Tetragonal ZnSc2GeO6 from first principles

ZnSc2GeO6 was modelled from ZnIn2GeO6 (P4/mmm; itself made from LaAlO3 by substitution) by replacing In by Sc.

Method
VASP relaxed the cell in r2SCAN, with PBE PAW potentials (O, Sc_sv, Zn, Ge_d), a 520 eV cutoff, Gaussian smearing of 0.1 eV. A copy was also relaxed with the machine-learned potential MACE-MPA-0.

Computing times, on virtual CPUs of a shared Intel Xeon server
Method | k-points | One run
r2SCAN (VASP) | 9×9×5 | not given
r2SCAN (GPAW) | 9×9×5 | 3.2 min on 8 CPUs
LAK (VASP) | 9×9×5 | not given
MACE-MPA-0 | n/a | under 1 s on 1 CPU
One run is the wall time to compute the 10-atom cell from scratch, at fixed geometry with those k-points, plus any analysis of its bands, orbitals and charges, which differs between methods.

A machine-learned potential finds that this structure, once disturbed, distorts and gains at least 547 meV per atom. The density of states is a broadened average over interpolated bands, and can be 20% or more from the value at the Fermi level itself.

Structure
The crystal is tetragonal (P4/mmm). Its primitive cell in POSCAR format:
ZnSc2GeO6
1.0
3.729 0 0
0 3.729 0
0 0 7.585
O Zn Ge Sc
6 1 1 2
Direct
0.5 0 0
0 0.5 0
0 0 0.2372
0.5 0 0.5
0 0.5 0.5
0 0 0.7628
0 0 0.5
0 0 0
0.5 0.5 0.283
0.5 0.5 0.717

Properties
Property | r2SCAN | MACE-MPA-0
Formation energy (eV/atom) | −2.134 | −2.003
Volume per atom (Å³) | 10.55 | 10.79
Density of states at E_F (states/eV per atom) | 0.14 | n/a

It has no band gap in r2SCAN, and the states at the Fermi level are mainly Sc d.

Stability
At 0 K, MACE-MPA-0 finds it unstable, with imaginary vibration at the zone centre (down to 292i cm⁻¹).